Relaxed structures: Fe2O3

In Fe2O3, one Fe atom in 16 was replaced by Co or Ni. All runs used one cell of 40 atoms, in which the atoms and the lattice relaxed.

Co substituting for Fe in Fe2O3 (R-3c), 1 in 16, spin-polarized, relaxed in r2SCAN:
{"group": "R3", "cell": {"a": 9.842, "c": 13.463}, "sites": [["Co", "3a", 0, 0, 0.6535], ["Fe", "3a", 0, 0, 0.1497], ["Fe", "3a", 0, 0, 0.3493], ["Fe", "3a", 0, 0, 0.8461], ["Fe", "9b", 0.1638, 0.8295, 0.4834], ["Fe", "9b", 0.1639, 0.3344, 0.683], ["Fe", "9b", 0.1663, 0.3338, 0.9861], ["Fe", "9b", 0.1672, 0.8317, 0.1811], ["O", "9b", 0, 0.1624, 0.2497], ["O", "9b", 0.0012, 0.854, 0.7493], ["O", "9b", 0.0045, 0.172, 0.5837], ["O", "9b", 0.0051, 0.6713, 0.5832], ["O", "9b", 0.0201, 0.3339, 0.0845], ["O", "9b", 0.021, 0.8332, 0.0835], ["O", "9b", 0.1669, 0.6863, 0.083], ["O", "9b", 0.1669, 0.4958, 0.5834]]}

Co substituting for Fe in Fe2O3 (R-3c), 1 in 16, spin-polarized, relaxed in PBEsol (doubtful):
{"group": "R3", "cell": {"a": 9.402, "c": 13.168}, "sites": [["Co", "3a", 0, 0, 0.6508], ["Fe", "3a", 0, 0, 0.1566], ["Fe", "3a", 0, 0, 0.3467], ["Fe", "3a", 0, 0, 0.8438], ["Fe", "9b", 0.0008, 0.5005, 0.8464], ["Fe", "9b", 0.0019, 0.5008, 0.6554], ["Fe", "9b", 0.1668, 0.8309, 0.487], ["Fe", "9b", 0.1675, 0.3368, 0.6781], ["O", "9b", 0.0003, 0.3434, 0.7507], ["O", "9b", 0.0021, 0.8449, 0.7476], ["O", "9b", 0.0095, 0.8341, 0.0847], ["O", "9b", 0.0102, 0.6759, 0.5834], ["O", "9b", 0.0125, 0.1805, 0.5825], ["O", "9b", 0.1574, 0.0003, 0.2519], ["O", "9b", 0.1662, 0.6771, 0.0839], ["O", "9b", 0.1678, 0.4924, 0.5824]]}

Ni substituting for Fe in Fe2O3 (R-3c), 1 in 16, spin-polarized, relaxed in r2SCAN:
{"group": "R3", "cell": {"a": 9.988, "c": 13.65}, "sites": [["Fe", "3a", 0, 0, 0.1564], ["Fe", "3a", 0, 0, 0.3571], ["Fe", "3a", 0, 0, 0.8497], ["Fe", "9b", 0.003, 0.5012, 0.8437], ["Fe", "9b", 0.0042, 0.5027, 0.3542], ["Fe", "9b", 0.0053, 0.5014, 0.1489], ["Fe", "9b", 0.1666, 0.8324, 0.9728], ["Ni", "3a", 0, 0, 0.6458], ["O", "9b", 0.0028, 0.6797, 0.5827], ["O", "9b", 0.0048, 0.355, 0.7539], ["O", "9b", 0.0066, 0.1548, 0.2463], ["O", "9b", 0.0122, 0.8353, 0.0899], ["O", "9b", 0.1539, 0.4859, 0.2477], ["O", "9b", 0.1569, 0.155, 0.7514], ["O", "9b", 0.1701, 0.4862, 0.5859], ["O", "9b", 0.1711, 0.6899, 0.0863]]}

Ni substituting for Fe in Fe2O3 (R-3c), 1 in 16, spin-polarized, relaxed in PBEsol (doubtful):
{"group": "R3", "cell": {"a": 9.421, "c": 13.166}, "sites": [["Fe", "3a", 0, 0, 0.1563], ["Fe", "3a", 0, 0, 0.3467], ["Fe", "3a", 0, 0, 0.8428], ["Fe", "9b", 0.0017, 0.5014, 0.6551], ["Fe", "9b", 0.0017, 0.4997, 0.8463], ["Fe", "9b", 0.1676, 0.8309, 0.4867], ["Fe", "9b", 0.1678, 0.3366, 0.6785], ["Ni", "3a", 0, 0, 0.6478], ["O", "9b", 0.0005, 0.6571, 0.2502], ["O", "9b", 0.0006, 0.3435, 0.7501], ["O", "9b", 0.0033, 0.843, 0.7503], ["O", "9b", 0.0097, 0.8341, 0.0847], ["O", "9b", 0.0134, 0.1857, 0.5814], ["O", "9b", 0.1573, 0.001, 0.2518], ["O", "9b", 0.1661, 0.6773, 0.0842], ["O", "9b", 0.1682, 0.4928, 0.5827]]}
